Computed properties of ZrAuZnSn (Pmmm)

The starting structure is a calculated one from the Alexandria database (agm005214447).

Method
The geometry is from r2SCAN (our DFT code, 500 eV cutoff) under symmetry constraints. Values from PBEsol (our DFT code) follow a separate relaxation.

Computing times, on virtual CPUs of a shared AMD EPYC server
Method | k-points | One run
r2SCAN (our DFT code) | 10×9×9 | 60 s on 1 CPU
PBEsol (our DFT code) | 10×9×9 | 38 s on 1 CPU
MS1 (VASP) | 10×9×9 | not given
SCAN (GPAW) | 10×9×9 | not given
HSE06 (our DFT code) | 8×7×7 | 73 s on 2 CPUs
HSEsol+SOC (our DFT code) | 8×7×7 | 3.2 min on 8 CPUs
One run is the wall time to compute the 4-atom cell from scratch, at fixed geometry with those k-points, plus any analysis of its bands, orbitals and charges, which differs between methods.

The plasma energy is the unscreened one, from the bands' slopes on the Fermi surface, which was sampled on a fine grid of its own, and not on the k-mesh. It is not the plasmon's energy, which is shifted by transitions between bands. Among metals that have been measured, Drude fits to optical data mostly come within 10% of such values for simple and noble metals. They are up to about 40% lower for transition metals and their compounds, and lower still for strongly correlated ones. The mean over directions is a root mean square. Spin-orbit coupling can matter with Au: in tests on metals with 5d elements, it lowered the plasma energy by 5% typically and 17% at most. The resistivity is only the part that phonons cause in a perfect, ordered crystal, by the Boltzmann equation with harmonic phonons and no thermal expansion. In tests, half of 74 compounds measured 1.1 to 2 times r2SCAN's value, or 1.2 to 2.1 times PBEsol's, in part from their defects. A quarter measured more, carbides often several times as much, and a few about a third less than was computed. Spin-orbit coupling is left out, and can matter with Au: in tests with Ta, W, Re, Ir and Pt, leaving it out put the resistivity 4 to 36% low. The mean over directions is the inverse of the mean conductivity, and is near a polycrystal's value.

Properties
Property | Method and value
Formation energy (eV/atom) | r2SCAN gives −0.424, PBEsol gives −0.461
Volume per atom (Å³) | r2SCAN gives 18.95, PBEsol gives 18.50
Resistivity from phonons at 300 K (mean over directions), in μΩ cm | r2SCAN gives 22.4, PBEsol gives 20.7
Drude plasma energy (mean over directions), in eV | r2SCAN gives 4.78, PBEsol gives 4.73

It has no band gap in r2SCAN. It has none in HSE06 or HSEsol+SOC either.

Stability
At 0 K, r2SCAN finds no imaginary vibration in a supercell of 108 atoms, though the machine-learned potential PET-OMat-S finds a vibration that is very soft or unstable.

Structure
The crystal is orthorhombic (Pmmm). Its primitive cell in POSCAR format:
ZrAuZnSn
1.0
4.1324 0 0
0 4.2103 0
0 0 4.3573
Zn Zr Sn Au
1 1 1 1
Direct
0.5 0 0.5
0 0 0
0.5 0.5 0
0 0.5 0.5